Relaxed structures: Ba2PtNiSb2

In Ba2PtNiSb2, every Ni atom was replaced by Co, Cu or Ir. Each began in the structure of Ba2PtNiSb2, and the atoms and the lattice relaxed within its symmetry.

Ba2PtNiSb2 (P-6m2), spin-polarized, relaxed in WC (Quantum ESPRESSO):
{"group": "P-6m2", "cell": {"a": 4.474, "c": 9.761}, "sites": [["Ba", "2i", "2/3", "1/3", 0.248], ["Ni", "1a", 0, 0, 0], ["Pt", "1d", "1/3", "2/3", 0.5], ["Sb", "1b", 0, 0, 0.5], ["Sb", "1c", "1/3", "2/3", 0]]}

Ba2PtNiSb2 (P-6m2), spin-polarized, relaxed in HSEsol (our DFT code):
{"group": "P-6m2", "cell": {"a": 4.445, "c": 9.853}, "sites": [["Ba", "2i", "2/3", "1/3", 0.2468], ["Ni", "1a", 0, 0, 0], ["Pt", "1d", "1/3", "2/3", 0.5], ["Sb", "1b", 0, 0, 0.5], ["Sb", "1c", "1/3", "2/3", 0]]}

Ba2PtNiSb2 (P-6m2), spin-polarized, relaxed in LDA (SIESTA):
{"group": "P-6m2", "cell": {"a": 4.466, "c": 9.455}, "sites": [["Ba", "2i", "2/3", "1/3", 0.2482], ["Ni", "1a", 0, 0, 0], ["Pt", "1d", "1/3", "2/3", 0.5], ["Sb", "1b", 0, 0, 0.5], ["Sb", "1c", "1/3", "2/3", 0]]}

Ba2PtCoSb2 (P-6m2), spin-polarized, relaxed in r2SCAN (our DFT code) (doubtful):
{"group": "P-6m2", "cell": {"a": 4.604, "c": 9.793}, "sites": [["Ba", "2i", "2/3", "1/3", 0.2621], ["Co", "1a", 0, 0, 0], ["Pt", "1d", "1/3", "2/3", 0.5], ["Sb", "1b", 0, 0, 0.5], ["Sb", "1c", "1/3", "2/3", 0]]}

Ba2PtCoSb2 (P-6m2), spin-polarized, relaxed in HSEsol (our DFT code) (doubtful):
{"group": "P-6m2", "cell": {"a": 4.558, "c": 9.666}, "sites": [["Ba", "2i", "2/3", "1/3", 0.2599], ["Co", "1a", 0, 0, 0], ["Pt", "1d", "1/3", "2/3", 0.5], ["Sb", "1b", 0, 0, 0.5], ["Sb", "1c", "1/3", "2/3", 0]]}

Ba2PtCoSb2 (P-6m2), spin-polarized, relaxed in HSE06 (our DFT code) (doubtful):
{"group": "P-6m2", "cell": {"a": 4.61, "c": 9.778}, "sites": [["Ba", "2i", "2/3", "1/3", 0.261], ["Co", "1a", 0, 0, 0], ["Pt", "1d", "1/3", "2/3", 0.5], ["Sb", "1b", 0, 0, 0.5], ["Sb", "1c", "1/3", "2/3", 0]]}

Ba2PtCuSb2 (P-6m2), relaxed in OFR2 (VASP):
{"group": "P-6m2", "cell": {"a": 4.534, "c": 9.668}, "sites": [["Ba", "2i", "2/3", "1/3", 0.2531], ["Cu", "1a", 0, 0, 0], ["Pt", "1d", "1/3", "2/3", 0.5], ["Sb", "1b", 0, 0, 0.5], ["Sb", "1c", "1/3", "2/3", 0]]}

Ba2PtCuSb2 (P-6m2), relaxed in HSEsol (our DFT code):
{"group": "P-6m2", "cell": {"a": 4.524, "c": 9.711}, "sites": [["Ba", "2i", "2/3", "1/3", 0.2539], ["Cu", "1a", 0, 0, 0], ["Pt", "1d", "1/3", "2/3", 0.5], ["Sb", "1b", 0, 0, 0.5], ["Sb", "1c", "1/3", "2/3", 0]]}

Ba2PtCuSb2 (P-6m2), relaxed in HSE06 (our DFT code):
{"group": "P-6m2", "cell": {"a": 4.572, "c": 9.832}, "sites": [["Ba", "2i", "2/3", "1/3", 0.2543], ["Cu", "1a", 0, 0, 0], ["Pt", "1d", "1/3", "2/3", 0.5], ["Sb", "1b", 0, 0, 0.5], ["Sb", "1c", "1/3", "2/3", 0]]}

Ba2PtIrSb2 (P-6m2), relaxed in WC (Quantum ESPRESSO):
{"group": "P-6m2", "cell": {"a": 4.508, "c": 9.779}, "sites": [["Ba", "2i", "2/3", "1/3", 0.2496], ["Ir", "1a", 0, 0, 0], ["Pt", "1d", "1/3", "2/3", 0.5], ["Sb", "1b", 0, 0, 0.5], ["Sb", "1c", "1/3", "2/3", 0]]}

Ba2PtIrSb2 (P-6m2), relaxed in r2SCAN (our DFT code):
{"group": "P-6m2", "cell": {"a": 4.524, "c": 10.01}, "sites": [["Ba", "2i", "2/3", "1/3", 0.2508], ["Ir", "1a", 0, 0, 0], ["Pt", "1d", "1/3", "2/3", 0.5], ["Sb", "1b", 0, 0, 0.5], ["Sb", "1c", "1/3", "2/3", 0]]}

Ba2PtIrSb2 (P-6m2), relaxed in OFR2 (VASP):
{"group": "P-6m2", "cell": {"a": 4.5, "c": 9.811}, "sites": [["Ba", "2i", "2/3", "1/3", 0.2502], ["Ir", "1a", 0, 0, 0], ["Pt", "1d", "1/3", "2/3", 0.5], ["Sb", "1b", 0, 0, 0.5], ["Sb", "1c", "1/3", "2/3", 0]]}

Ba2PtIrSb2 (P-6m2), relaxed in HSEsol (our DFT code):
{"group": "P-6m2", "cell": {"a": 4.469, "c": 9.886}, "sites": [["Ba", "2i", "2/3", "1/3", 0.2517], ["Ir", "1a", 0, 0, 0], ["Pt", "1d", "1/3", "2/3", 0.5], ["Sb", "1b", 0, 0, 0.5], ["Sb", "1c", "1/3", "2/3", 0]]}

Ba2PtIrSb2 (P-6m2), relaxed in HSE06 (our DFT code):
{"group": "P-6m2", "cell": {"a": 4.507, "c": 10.02}, "sites": [["Ba", "2i", "2/3", "1/3", 0.2527], ["Ir", "1a", 0, 0, 0], ["Pt", "1d", "1/3", "2/3", 0.5], ["Sb", "1b", 0, 0, 0.5], ["Sb", "1c", "1/3", "2/3", 0]]}

Ba2PtIrSb2 (P-6m2), relaxed in LDA (SIESTA):
{"group": "P-6m2", "cell": {"a": 4.51, "c": 9.469}, "sites": [["Ba", "2i", "2/3", "1/3", 0.249], ["Ir", "1a", 0, 0, 0], ["Pt", "1d", "1/3", "2/3", 0.5], ["Sb", "1b", 0, 0, 0.5], ["Sb", "1c", "1/3", "2/3", 0]]}
